Crystal record: Sr2Hf2Pb2Bi (Cc)

The starting structure is that of La4Pb2Bi (I-42d), with La replaced by equal parts of Sr and Hf in one ordered arrangement.

Method
The geometry is from PBE (VASP, 450 eV cutoff) under symmetry constraints. Values from the machine-learned potential PET-OMAD-S follow a separate relaxation.

Computing times, on virtual CPUs of a shared server
Method | k-points | One run
PBE (VASP) | 4×4×6 | 3.9 min on 8 CPUs
PET-OMAD-S | n/a | under 1 s on 1 CPU
One run is the wall time to compute the 14-atom cell from scratch, at fixed geometry with those k-points, plus any analysis of its bands, orbitals and charges, which differs between methods.

The density of states is a broadened average over interpolated bands, and can be 20% or more from the value at the Fermi level itself. The k-mesh alone can make changes of about 3% in the density of states, so its trend here is hardly resolved.

Structure
The crystal is monoclinic, Cc (No. 9), with a = 10.491 Å, b = 14.470 Å, c = 6.440 Å, β = 118.2°. Its sites are Sr 4a (0.1922, 0.2549, 0.166), 4a (0.2340, 0.0871, 0.763); Hf 4a (0.1587, 0.5031, 0.384), 4a (0.3646, 0.6376, 0.297); Pb 4a (0.4351, 0.4301, 0.364), 4a (0.0636, 0.6966, 0.063); Bi 4a (0.4267, 0.0967, 0.462).

Stability
At 0 K, PET-OMAD-S finds no imaginary vibration in a supercell of 28 atoms.

Properties
Property | Method and value
Formation energy (eV/atom) | PBE gives −0.235, PET-OMAD-S gives −0.285
Volume per atom (Å³) | PBE gives 30.77, PET-OMAD-S gives 29.17
Bulk modulus (GPa) | PET-OMAD-S gives 45
Density of states within 0.4 eV of E_F (states/eV per atom) | PBE gives 0.73

It has no band gap in PBE.